Relaxed structures: La2PtSi2

One point defect at a time was put into La2PtSi2: Si vacancy (9-fold site); Pt vacancy; H interstitial. The perfect cell has 30 atoms. Its lattice was held, and the atoms relaxed.

La2PtSi2 (C2/m), relaxed in r2SCAN:
{"group": "C2/m", "cell": {"a": 11.244, "b": 4.321, "c": 11.031, "beta": 117.75}, "sites": [["La", "4i", 0.1081, 0, 0.4028], ["La", "4i", 0.213, 0.5, 0.1434], ["Pt", "4i", 0.0479, 0.5, 0.8102], ["Si", "4i", 0.0365, 0, 0.9138], ["Si", "4i", 0.1016, 0.5, 0.6118]]}

A neutral Si vacancy (9-fold site) in La2PtSi2 (C2/m), 30-atom cell, relaxed in r2SCAN:
29
Lattice="5.6218 -6.4816 0.0206 -5.6218 -6.4816 -0.0206 5.1717 0 -9.7438" pbc="T T T"
Si 4.363 -8.703 -8.874
Si 4.363 -4.26 -8.874
Si 10 -6.482 -8.838
La 1.213 -8.652 -8.399
La 6.827 -6.482 -8.367
La 1.213 -4.312 -8.399
Pt 3.684 -6.482 -8.09
Pt 3.62 -10.818 -7.891
Pt 3.62 -2.145 -7.891
Si 1.977 -10.75 -5.962
Si 1.977 -2.213 -5.962
La 4.203 -8.509 -5.838
La -1.448 -6.482 -5.818
La 4.203 -4.454 -5.838
La 0.914 -8.593 -3.914
La 6.447 -6.482 -3.907
La 0.914 -4.37 -3.914
Si 3.163 -10.787 -3.783
Si 3.163 -2.176 -3.783
Si 3.3 -6.482 -3.566
Pt 1.549 -10.794 -1.85
Pt 1.549 -2.169 -1.85
Pt 1.52 -6.482 -1.785
La 3.993 -8.632 -1.377
La -1.659 -6.482 -1.418
La 3.993 -4.332 -1.377
Si 0.81 -8.662 -0.874
Si -4.742 -6.482 -0.853
Si 0.81 -4.301 -0.874

A neutral Si vacancy (9-fold site) in La2PtSi2 (C2/m), 30-atom cell, relaxed in PBEsol:
29
Lattice="5.5475 -6.4141 -0.0364 -5.5475 -6.4141 0.0364 5.2016 0 -9.6136" pbc="T T T"
Si 9.974 -6.414 -8.755
Si 4.401 -8.607 -8.749
Si 4.401 -4.222 -8.749
La 6.832 -6.414 -8.261
La 1.301 -8.562 -8.24
La 1.301 -4.266 -8.24
Pt 3.724 -6.414 -7.94
Pt 3.684 -10.705 -7.767
Pt 3.684 -2.123 -7.767
Si 2.029 -10.659 -5.894
Si 2.029 -2.169 -5.894
La 4.271 -8.439 -5.726
La 4.271 -4.389 -5.726
La -1.322 -6.414 -5.63
La 6.364 -6.414 -3.958
La 0.899 -8.519 -3.907
La 0.899 -4.309 -3.907
Si 3.153 -10.678 -3.716
Si 3.153 -2.15 -3.716
Si 3.243 -6.414 -3.564
Pt 1.522 -10.681 -1.833
Pt 1.499 -6.414 -1.795
Pt 1.522 -2.147 -1.833
La 3.936 -8.543 -1.399
La -1.637 -6.414 -1.382
La 3.936 -4.285 -1.399
Si 0.797 -8.564 -0.873
Si 0.797 -4.264 -0.873
Si -4.706 -6.414 -0.812

A neutral Pt vacancy in La2PtSi2 (C2/m), 30-atom cell, relaxed in r2SCAN:
29
Lattice="5.6218 -6.4816 0.0206 -5.6218 -6.4816 -0.0206 5.1717 0 -9.7438" pbc="T T T"
Si 4.428 -8.716 -8.881
Si 9.878 -6.482 -8.933
Si 4.428 -4.248 -8.881
La 1.21 -8.664 -8.361
La 1.21 -4.299 -8.361
La 6.751 -6.482 -8.335
Pt 3.587 -10.822 -7.9
Pt 3.587 -2.141 -7.9
Si 1.975 -10.817 -5.961
Si 1.975 -2.146 -5.961
La 4.227 -8.586 -5.873
La -1.348 -6.482 -5.881
Si 1.912 -6.482 -5.877
La 4.227 -4.378 -5.873
La 0.859 -8.647 -3.927
La 6.486 -6.482 -3.875
La 0.859 -4.316 -3.927
Si 3.181 -10.808 -3.808
Si 3.147 -6.482 -3.758
Si 3.181 -2.155 -3.808
Pt 1.606 -10.836 -1.845
Pt 1.558 -6.482 -1.796
Pt 1.606 -2.127 -1.845
La 3.991 -8.651 -1.404
La 3.991 -4.312 -1.404
La -1.612 -6.482 -1.341
Si 0.848 -8.682 -0.883
Si 0.848 -4.282 -0.883
Si -4.69 -6.482 -0.789

A neutral Pt vacancy in La2PtSi2 (C2/m), 30-atom cell, relaxed in PBEsol:
29
Lattice="5.5475 -6.4141 -0.0364 -5.5475 -6.4141 0.0364 5.2016 0 -9.6136" pbc="T T T"
Si 9.833 -6.414 -8.862
Si 4.44 -8.603 -8.753
Si 4.44 -4.225 -8.753
La 1.288 -8.561 -8.196
La 6.743 -6.414 -8.222
La 1.288 -4.267 -8.196
Pt 3.649 -10.706 -7.784
Pt 3.649 -2.122 -7.784
Si 2.024 -10.705 -5.896
Si 2.024 -2.124 -5.896
Si 1.994 -6.414 -5.846
La 4.289 -8.5 -5.741
La -1.233 -6.414 -5.703
La 4.289 -4.328 -5.741
La 0.862 -8.555 -3.911
La 6.392 -6.414 -3.929
La 0.862 -4.273 -3.911
Si 3.169 -10.698 -3.741
Si 3.13 -6.414 -3.701
Si 3.169 -2.13 -3.741
Pt 1.573 -10.716 -1.829
Pt 1.536 -6.414 -1.789
Pt 1.573 -2.112 -1.829
La 3.946 -8.56 -1.436
La 3.946 -4.268 -1.436
La -1.593 -6.414 -1.327
Si 0.841 -8.581 -0.865
Si 0.841 -4.247 -0.865
Si -4.648 -6.414 -0.744

A neutral H interstitial in La2PtSi2 (C2/m), 30-atom cell, relaxed in r2SCAN:
31
Lattice="5.6218 -6.4816 0.0206 -5.6218 -6.4816 -0.0206 5.1717 0 -9.7438" pbc="T T T"
Si 4.36 -8.642 -8.86
Si 9.928 -6.504 -8.9
Si 4.306 -4.298 -8.921
La 1.217 -8.642 -8.331
La 6.816 -6.504 -8.324
La 1.194 -4.299 -8.345
Pt 3.636 -10.819 -7.899
Pt 3.636 -6.465 -7.899
Pt 3.657 -2.161 -7.895
Si 1.983 -10.828 -5.966
Si 1.983 -6.456 -5.966
Si 2.051 -2.161 -5.966
La -1.326 -6.462 -5.835
La 4.296 -4.341 -5.815
La 4.234 -8.642 -5.746
La 0.832 -8.642 -3.937
La 6.472 -6.561 -3.893
La 0.85 -4.241 -3.914
Si 3.084 -10.849 -3.779
Si 3.084 -6.436 -3.779
Si 3.19 -2.161 -3.767
H 5.303 -8.642 -3.666
Pt 1.522 -10.805 -1.831
Pt 1.522 -6.48 -1.831
Pt 1.641 -2.161 -1.744
La 4.022 -8.642 -1.511
La -1.635 -6.48 -1.404
La 3.986 -4.322 -1.383
Si 0.854 -8.642 -0.851
Si -4.746 -6.475 -0.836
Si 0.876 -4.328 -0.816

A neutral H interstitial in La2PtSi2 (C2/m), 30-atom cell, relaxed in PBEsol:
31
Lattice="5.5475 -6.4141 -0.0364 -5.5475 -6.4141 0.0364 5.2016 0 -9.6136" pbc="T T T"
Si 4.387 -8.552 -8.76
Si 9.903 -6.433 -8.819
Si 4.356 -4.257 -8.782
La 1.283 -8.552 -8.171
La 6.812 -6.431 -8.221
La 1.265 -4.259 -8.185
Pt 3.679 -10.703 -7.793
Pt 3.679 -6.401 -7.793
Pt 3.689 -2.138 -7.781
Si 2.028 -10.718 -5.899
Si 2.028 -6.387 -5.899
Si 2.072 -2.138 -5.886
La 4.252 -8.552 -5.678
La -1.217 -6.405 -5.659
La 4.33 -4.285 -5.695
La 0.831 -8.552 -3.931
La 6.403 -6.478 -3.934
La 0.855 -4.212 -3.898
Si 3.094 -10.722 -3.719
Si 3.094 -6.382 -3.719
Si 3.171 -2.138 -3.698
H 5.284 -8.552 -3.598
Pt 1.511 -10.692 -1.815
Pt 1.511 -6.412 -1.815
Pt 1.611 -2.138 -1.729
La 3.975 -8.552 -1.524
La -1.604 -6.408 -1.382
La 3.943 -4.282 -1.419
Si 0.843 -8.552 -0.852
Si -4.686 -6.409 -0.779
Si 0.861 -4.281 -0.816
